Relaxed structures: Sb

In pure Sb, one Sb atom in 32 was replaced by Si, As or Sn. All runs used one cell of 32 atoms, in which the atoms and the lattice relaxed.

Si substituting for Sb in Sb (R-3m), 1 in 32, relaxed in r2SCAN (VASP):
{"group": "R3m", "cell": {"a": 17.219, "c": 11.614}, "sites": [["Sb", "3a", 0, 0, 0.7323], ["Sb", "9b", 0.0768, 0.1536, 0.3889], ["Sb", "9b", 0.0832, 0.1664, 0.9357], ["Sb", "9b", 0.1639, 0.082, 0.07], ["Sb", "9b", 0.167, 0.3341, 0.0654], ["Sb", "9b", 0.1672, 0.0836, 0.6014], ["Sb", "9b", 0.1676, 0.3351, 0.6042], ["Sb", "18c", 0.0003, 0.2482, 0.2679], ["Sb", "18c", 0.083, 0.4155, 0.3997], ["Si", "3a", 0, 0, 0.2649]]}

Si substituting for Sb in Sb (R-3m), 1 in 32, relaxed in PBE (VASP):
{"group": "R3m", "cell": {"a": 17.351, "c": 11.522}, "sites": [["Sb", "3a", 0, 0, 0.7338], ["Sb", "9b", 0.0764, 0.1529, 0.3903], ["Sb", "9b", 0.0832, 0.1664, 0.9339], ["Sb", "9b", 0.1636, 0.0818, 0.0713], ["Sb", "9b", 0.167, 0.334, 0.0668], ["Sb", "9b", 0.1673, 0.0837, 0.6002], ["Sb", "9b", 0.1677, 0.3354, 0.6025], ["Sb", "18c", 0.0004, 0.2482, 0.2669], ["Sb", "18c", 0.0828, 0.4156, 0.4011], ["Si", "3a", 0, 0, 0.2629]]}

As substituting for Sb in Sb (R-3m), 1 in 32, relaxed in r2SCAN (VASP):
{"group": "R3m", "cell": {"a": 17.309, "c": 11.606}, "sites": [["As", "3a", 0, 0, 0.2788], ["Sb", "3a", 0, 0, 0.7325], ["Sb", "9b", 0.0794, 0.1588, 0.396], ["Sb", "9b", 0.0835, 0.167, 0.9331], ["Sb", "9b", 0.1659, 0.083, 0.0643], ["Sb", "9b", 0.1668, 0.3335, 0.0645], ["Sb", "9b", 0.1669, 0.3339, 0.6023], ["Sb", "9b", 0.1675, 0.0838, 0.6026], ["Sb", "18c", 0.0825, 0.415, 0.399], ["Sb", "18c", 0.0854, 0.4186, 0.9344]]}

Sn substituting for Sb in Sb (R-3m), 1 in 32, relaxed in r2SCAN (VASP):
{"group": "R3m", "cell": {"a": 17.303, "c": 11.649}, "sites": [["Sb", "3a", 0, 0, 0.7315], ["Sb", "9b", 0.0824, 0.1647, 0.3964], ["Sb", "9b", 0.0833, 0.1667, 0.9359], ["Sb", "9b", 0.1658, 0.0829, 0.0669], ["Sb", "9b", 0.1665, 0.0833, 0.6014], ["Sb", "9b", 0.1667, 0.3334, 0.6012], ["Sb", "9b", 0.1669, 0.3338, 0.0653], ["Sb", "18c", 0.0005, 0.2499, 0.7319], ["Sb", "18c", 0.0007, 0.25, 0.2695], ["Sn", "3a", 0, 0, 0.2593]]}

Sn substituting for Sb in Sb (R-3m), 1 in 32, relaxed in PBE (VASP):
{"group": "R3m", "cell": {"a": 17.439, "c": 11.567}, "sites": [["Sb", "3a", 0, 0, 0.7328], ["Sb", "9b", 0.0003, 0.5001, 0.2659], ["Sb", "9b", 0.0825, 0.1649, 0.3986], ["Sb", "9b", 0.0833, 0.1667, 0.9343], ["Sb", "9b", 0.1663, 0.0831, 0.0675], ["Sb", "9b", 0.1666, 0.0833, 0.6003], ["Sb", "9b", 0.1669, 0.3337, 0.0665], ["Sb", "18c", 0.0006, 0.2501, 0.7332], ["Sb", "18c", 0.0007, 0.25, 0.2682], ["Sn", "3a", 0, 0, 0.2588]]}
